Relaxed structures: ScInAlN3

In ScInAlN3, every In atom was replaced by Ga or Y. Each began in the structure of ScInAlN3, and the atoms and the lattice relaxed within its symmetry.

ScYAlN3 (P3m1), relaxed in PBE (VASP):
{"group": "P3m1", "cell": {"a": 3.209, "c": 7.774}, "sites": [["Al", "1a", 0, 0, 0.3393], ["N", "1a", 0, 0, 0.82], ["N", "1b", "1/3", "2/3", 0.4855], ["N", "1c", "2/3", "1/3", 0.1964], ["Sc", "1c", "2/3", "1/3", 0.6508], ["Y", "1b", "1/3", "2/3", 0.008]]}

ScGaAlN3 (P3m1), held on the lattice of ScInAlN3, relaxed in PBE (VASP):
{"group": "P3m1", "cell": {"a": 3.151, "c": 7.69}, "sites": [["Al", "1a", 0, 0, 0.3289], ["Ga", "1b", "1/3", "2/3", 0.0024], ["N", "1a", 0, 0, 0.8418], ["N", "1b", "1/3", "2/3", 0.4864], ["N", "1c", "2/3", "1/3", 0.1778], ["Sc", "1c", "2/3", "1/3", 0.6626]]}
